Relaxed structures: Ti2O3

Biaxial strain was applied to Ti2O3 in the (10-10) plane. Positive strain is tensile. The atoms and the rest of the lattice relaxed, so that the only stress is the imposed one.

Ti2O3 (R-3c), -1% biaxial strain in the (10-10) plane, relaxed in PBE (VASP):
{"group": "C2/c", "cell": {"a": 8.926, "b": 5.054, "c": 5.505, "beta": 122.8}, "sites": [["O", "4e", 0, 0.4346, 0.25], ["O", "8f", 0.1558, 0.0945, 0.7504], ["Ti", "8f", 0.0966, 0.2506, 0.037]]}

Ti2O3 (R-3c), +1% biaxial strain in the (10-10) plane, relaxed in PBE (VASP):
{"group": "C2/c", "cell": {"a": 8.76, "b": 5.156, "c": 5.547, "beta": 121.67}, "sites": [["O", "4e", 0, 0.441, 0.25], ["O", "8f", 0.1564, 0.0934, 0.7498], ["Ti", "8f", 0.0943, 0.2494, 0.0356]]}

Ti2O3 (R-3c), +2% biaxial strain in the (10-10) plane, relaxed in PBE (VASP):
{"group": "C2/c", "cell": {"a": 8.677, "b": 5.207, "c": 5.57, "beta": 121.14}, "sites": [["O", "4e", 0, 0.4441, 0.25], ["O", "8f", 0.1567, 0.0932, 0.7493], ["Ti", "8f", 0.093, 0.2491, 0.0349]]}

Ti2O3 (R-3c), +2% biaxial strain in the (10-10) plane, other dimensions held, relaxed in PBE (VASP):
{"group": "C2/c", "cell": {"a": 8.842, "b": 5.207, "c": 5.605, "beta": 121.72}, "sites": [["O", "4e", 0, 0.442, 0.25], ["O", "8f", 0.1558, 0.0942, 0.7497], ["Ti", "8f", 0.0939, 0.2497, 0.0346]]}
